Relaxed structures: MgNi4Ga3

Films of MgNi4Ga3 with (10-10) faces were cut to different thicknesses. Each has the bulk's composition, and bare surfaces. Indices refer to the conventional cell of the ordered crystal (R-3m). On the cubic axes of the simpler crystal in which Mg and Ga aren't told apart, (10-10) is of the type {211}. The in-plane lattice was held at the bulk's, and all atoms relaxed.

MgNi4Ga3 (R-3m), relaxed in r2SCAN+rVV10:
{"group": "R-3m", "cell": {"a": 4.093, "c": 20.072}, "sites": [["Ga", "3b", 0, 0, 0.5], ["Ga", "6c", 0, 0, 0.2541], ["Mg", "3a", 0, 0, 0], ["Ni", "6c", 0, 0, 0.1293], ["Ni", "6c", 0, 0, 0.3814]]}

The (10-10) surface of MgNi4Ga3 (R-3m), 3.6 Å film, relaxed in r2SCAN:
24
Lattice="4.1064 0 0 0 20.147 0 0 0 15.3668" pbc="T T F"
Mg 2.053 6.589 5.982
Ga 2.053 11.872 6.45
Ga 2.053 16.825 6.538
Ni 2.053 9.488 6.618
Ga 2.053 1.467 6.679
Ni 2.053 4.086 6.697
Ni 2.053 14.435 6.68
Ni 2.053 19.289 7.139
Ga 0 8.344 7.291
Ni 0 5.871 7.494
Ni 0 10.813 7.563
Ga 0 3.358 7.683
Mg 0 13.431 7.683
Ni 0 16.05 7.804
Ni 0 0.845 7.873
Ga 0 18.518 8.076
Ni 2.053 7.574 8.228
Ni 2.053 2.63 8.67
Ga 2.053 5.248 8.688
Ni 2.053 12.427 8.687
Ni 2.053 17.375 8.749
Ga 2.053 10.038 8.828
Ga 2.053 14.99 8.917
Mg 2.053 0.127 9.385

The (10-10) surface of MgNi4Ga3 (R-3m), 3.6 Å film, relaxed in PBEsol:
24
Lattice="4.0993 0 0 0 20.1028 0 0 0 15.3668" pbc="T T F"
Mg 2.05 6.573 5.977
Ga 2.05 11.834 6.445
Ga 2.05 16.784 6.518
Ni 2.05 9.457 6.638
Ga 2.05 1.473 6.655
Ni 2.05 4.086 6.707
Ni 2.05 14.398 6.686
Ni 2.05 19.261 7.134
Ga 0 8.332 7.327
Ni 0 5.86 7.515
Ni 0 10.79 7.575
Ga 0 3.35 7.683
Mg 0 13.402 7.683
Ni 0 16.014 7.792
Ni 0 0.841 7.852
Ga 0 18.472 8.04
Ni 2.05 7.543 8.232
Ni 2.05 2.615 8.66
Ga 2.05 5.228 8.712
Ni 2.05 12.405 8.681
Ni 2.05 17.347 8.728
Ga 2.05 10.02 8.849
Ga 2.05 14.97 8.922
Mg 2.05 0.128 9.39

The (10-10) surface of MgNi4Ga3 (R-3m), 3.6 Å film, relaxed in r2SCAN+rVV10:
24
Lattice="4.0927 0 0 0 20.0717 0 0 0 15.3668" pbc="T T F"
Mg 2.046 6.567 5.966
Ga 2.046 11.833 6.444
Ga 2.046 16.778 6.544
Ni 2.046 9.453 6.608
Ga 2.046 1.474 6.676
Ni 2.046 4.07 6.69
Ni 2.046 14.393 6.682
Ni 2.046 19.228 7.148
Ga 0 8.313 7.285
Ni 0 5.846 7.488
Ni 0 10.774 7.563
Ga 0 3.345 7.683
Mg 0 13.381 7.683
Ni 0 15.988 7.804
Ni 0 0.845 7.879
Ga 0 18.449 8.082
Ni 2.046 7.534 8.219
Ni 2.046 2.62 8.677
Ga 2.046 5.217 8.69
Ni 2.046 12.369 8.684
Ga 2.046 9.984 8.823
Ni 2.046 17.309 8.759
Ga 2.046 14.929 8.923
Mg 2.046 0.123 9.401

The (10-10) surface of MgNi4Ga3 (R-3m), 4.7 Å film, relaxed in r2SCAN (doubtful: the cells may differ in a second way, such as a distortion that only some of them made, so their differences needn't come from the stated change):
32
Lattice="4.1064 0 0 0 20.147 0 0 0 16.5503" pbc="T T F"
Ga 0 4.081 6.177
Ga 2.053 11.497 6.336
Mg 2.053 6.377 6.374
Mg 0 13.627 6.629
Ga 2.053 17.088 6.561
Ga 0 18.79 6.585
Ga 2.053 1.524 7.027
Ni 2.053 3.848 7.09
Ni 0 10.974 7.323
Ga 0 8.365 7.433
Ni 0 16.311 7.547
Ni 2.053 19.389 7.501
Ni 2.053 14.981 7.603
Ni 0 5.978 7.828
Ni 2.053 9.768 7.957
Ni 0 0.758 8.164
Ni 2.053 12.673 8.386
Ni 0 3.663 8.594
Ni 2.053 7.453 8.723
Ni 0 18.597 8.947
Ni 0 14.189 9.05
Ni 2.053 17.267 9.004
Ga 2.053 5.066 9.117
Ni 2.053 2.458 9.227
Ni 0 9.584 9.46
Ga 0 11.907 9.523
Mg 2.053 19.951 9.921
Ga 2.053 14.788 9.965
Ga 0 16.49 9.989
Ga 0 1.934 10.214
Mg 0 7.054 10.177
Ga 2.053 9.35 10.374

The (10-10) surface of MgNi4Ga3 (R-3m), 4.7 Å film, relaxed in PBEsol (doubtful: the cells may differ in a second way, such as a distortion that only some of them made, so their differences needn't come from the stated change):
32
Lattice="4.0993 0 0 0 20.1028 0 0 0 16.5503" pbc="T T F"
Ga 0 4.072 6.152
Ga 2.05 11.45 6.327
Mg 2.05 6.389 6.364
Mg 0 13.595 6.618
Ga 2.05 17.057 6.564
Ga 0 18.774 6.58
Ga 2.05 1.538 7.034
Ni 2.05 3.865 7.085
Ni 0 10.934 7.316
Ga 0 8.353 7.427
Ni 2.05 19.355 7.517
Ni 2.05 14.947 7.611
Ni 0 16.278 7.551
Ni 0 5.964 7.825
Ni 2.05 9.77 7.999
Ni 0 0.768 8.169
Ni 2.05 12.634 8.382
Ni 0 3.632 8.551
Ni 2.05 7.438 8.725
Ni 0 18.558 8.939
Ni 0 14.149 9.033
Ni 2.05 17.227 9
Ga 2.05 5.049 9.123
Ni 2.05 2.468 9.234
Ni 0 9.537 9.466
Ga 0 11.864 9.516
Mg 2.05 19.91 9.933
Ga 2.05 14.731 9.97
Ga 0 16.448 9.986
Ga 0 1.952 10.223
Mg 0 7.013 10.187
Ga 2.05 9.33 10.398

The (10-10) surface of MgNi4Ga3 (R-3m), 4.7 Å film, relaxed in r2SCAN+rVV10 (doubtful: the cells may differ in a second way, such as a distortion that only some of them made, so their differences needn't come from the stated change):
32
Lattice="4.0927 0 0 0 20.0717 0 0 0 16.5503" pbc="T T F"
Ga 0 4.055 6.18
Ga 2.046 11.454 6.319
Mg 2.046 6.373 6.367
Mg 0 13.586 6.606
Ga 2.046 17.037 6.565
Ga 0 18.741 6.588
Ga 2.046 1.529 7.03
Ni 2.046 3.849 7.101
Ni 0 10.939 7.318
Ga 0 8.333 7.419
Ni 0 16.254 7.547
Ni 2.046 19.327 7.519
Ni 2.046 14.926 7.604
Ni 0 5.949 7.825
Ni 2.046 9.74 7.954
Ni 0 0.768 8.178
Ni 2.046 12.614 8.372
Ni 0 3.641 8.597
Ni 2.046 7.432 8.726
Ni 0 18.526 8.946
Ni 0 14.126 9.031
Ni 2.046 17.199 9.003
Ga 2.046 5.048 9.131
Ni 2.046 2.443 9.232
Ni 0 9.532 9.449
Ga 0 11.852 9.521
Mg 2.046 19.867 9.944
Ga 2.046 14.712 9.962
Ga 0 16.416 9.985
Ga 0 1.927 10.231
Mg 0 7.009 10.183
Ga 2.046 9.326 10.37

The (10-10) surface of MgNi4Ga3 (R-3m), 5.9 Å film, relaxed in r2SCAN:
40
Lattice="4.1064 0 0 0 20.147 0 0 0 17.7337" pbc="T T F"
Mg 2.053 6.617 6.178
Ga 2.053 1.53 6.515
Ga 2.053 16.712 6.636
Ni 2.053 4.056 6.692
Ni 2.053 9.385 6.724
Ga 2.053 11.809 6.718
Ni 2.053 19.206 6.7
Ni 2.053 14.353 6.79
Ga 0 3.245 7.45
Ga 0 8.271 7.356
Ni 0 0.782 7.517
Ni 0 5.703 7.535
Ni 0 10.739 7.676
Mg 0 13.379 7.725
Ga 0 18.495 7.709
Ni 0 16.011 7.855
Ni 2.053 7.579 8.588
Ga 2.053 5.121 8.748
Ni 2.053 2.571 8.826
Mg 2.053 0 8.867
Ga 2.053 10.073 8.867
Ni 2.053 17.576 8.908
Ga 2.053 15.026 8.985
Ni 2.053 12.568 9.145
Ni 0 4.136 9.879
Ga 0 1.652 10.025
Mg 0 6.768 10.009
Ni 0 9.408 10.057
Ni 0 14.444 10.199
Ni 0 19.365 10.216
Ga 0 16.902 10.284
Ga 0 11.876 10.378
Ni 2.053 5.794 10.944
Ni 2.053 0.941 11.033
Ga 2.053 8.338 11.016
Ni 2.053 10.762 11.009
Ni 2.053 16.091 11.042
Ga 2.053 3.435 11.098
Ga 2.053 18.617 11.218
Mg 2.053 13.53 11.556

The (10-10) surface of MgNi4Ga3 (R-3m), 5.9 Å film, relaxed in PBEsol:
40
Lattice="4.0993 0 0 0 20.1028 0 0 0 17.7337" pbc="T T F"
Mg 2.05 6.592 6.171
Ga 2.05 1.53 6.518
Ga 2.05 16.675 6.618
Ni 2.05 4.046 6.709
Ni 2.05 9.35 6.727
Ga 2.05 11.775 6.715
Ni 2.05 19.166 6.704
Ni 2.05 14.317 6.779
Ga 0 8.246 7.376
Ni 0 0.766 7.501
Ga 0 3.23 7.471
Ni 0 5.687 7.55
Ni 0 10.699 7.669
Mg 0 13.34 7.712
Ga 0 18.446 7.708
Ni 0 15.966 7.842
Ni 2.05 7.556 8.585
Ni 2.05 2.575 8.844
Ga 2.05 5.111 8.762
Mg 2.05 0 8.867
Ga 2.05 10.051 8.867
Ni 2.05 17.528 8.89
Ga 2.05 14.992 8.972
Ni 2.05 12.547 9.149
Ni 0 4.137 9.892
Ga 0 1.657 10.026
Mg 0 6.763 10.022
Ni 0 9.404 10.064
Ni 0 14.415 10.184
Ni 0 19.337 10.233
Ga 0 16.873 10.262
Ga 0 11.857 10.358
Ni 2.05 0.937 11.03
Ni 2.05 5.786 10.955
Ga 2.05 8.328 11.019
Ni 2.05 10.753 11.006
Ni 2.05 16.057 11.025
Ga 2.05 3.428 11.116
Ga 2.05 18.573 11.215
Mg 2.05 13.511 11.562

The (10-10) surface of MgNi4Ga3 (R-3m), 5.9 Å film, relaxed in r2SCAN+rVV10:
40
Lattice="4.0927 0 0 0 20.0717 0 0 0 17.7337" pbc="T T F"
Mg 2.046 6.615 6.177
Ga 2.046 1.541 6.51
Ga 2.046 16.679 6.631
Ni 2.046 4.058 6.688
Ni 2.046 9.368 6.723
Ga 2.046 11.784 6.71
Ni 2.046 19.156 6.695
Ni 2.046 14.327 6.781
Ga 0 8.262 7.384
Ni 0 0.8 7.537
Ga 0 3.251 7.454
Ni 0 5.705 7.547
Ni 0 10.731 7.699
Mg 0 13.347 7.712
Ga 0 18.437 7.705
Ni 0 15.965 7.856
Ni 2.046 7.553 8.6
Ni 2.046 2.558 8.819
Ga 2.046 5.099 8.753
Mg 2.046 0 8.867
Ga 2.046 10.036 8.867
Ni 2.046 17.513 8.915
Ga 2.046 14.973 8.981
Ni 2.046 12.519 9.134
Ni 0 4.107 9.878
Ga 0 1.635 10.029
Mg 0 6.725 10.022
Ni 0 9.34 10.034
Ni 0 14.367 10.187
Ni 0 19.272 10.197
Ga 0 11.809 10.349
Ga 0 16.821 10.279
Ni 2.046 0.916 11.038
Ni 2.046 5.745 10.953
Ga 2.046 8.288 11.024
Ni 2.046 10.703 11.01
Ni 2.046 16.013 11.046
Ga 2.046 3.393 11.103
Ga 2.046 18.531 11.224
Mg 2.046 13.456 11.556
